Relaxed structures: WTaS4

In WTaS4, every S atom was replaced by Se or Te. Each began in the structure of WTaS4, and the atoms and the lattice relaxed within its symmetry.

WTaS4 (P-3m1), relaxed in rVV10:
{"group": "P-3m1", "cell": {"a": 3.289, "c": 24.766}, "sites": [["S", "2d", "1/3", "2/3", 0.0615], ["S", "2d", "1/3", "2/3", 0.1873], ["S", "2d", "1/3", "2/3", 0.5611], ["S", "2d", "1/3", "2/3", 0.6902], ["Ta", "2d", "1/3", "2/3", 0.3744], ["W", "2d", "1/3", "2/3", 0.8756]]}

WTaSe4 (P-3m1), held on the lattice of WTaS4, relaxed in rVV10:
{"group": "P-3m1", "cell": {"a": 3.289, "c": 24.768}, "sites": [["Se", "2d", "1/3", "2/3", 0.0559], ["Se", "2d", "1/3", "2/3", 0.1929], ["Se", "2d", "1/3", "2/3", 0.5554], ["Se", "2d", "1/3", "2/3", 0.696], ["Ta", "2d", "1/3", "2/3", 0.3743], ["W", "2d", "1/3", "2/3", 0.8756]]}
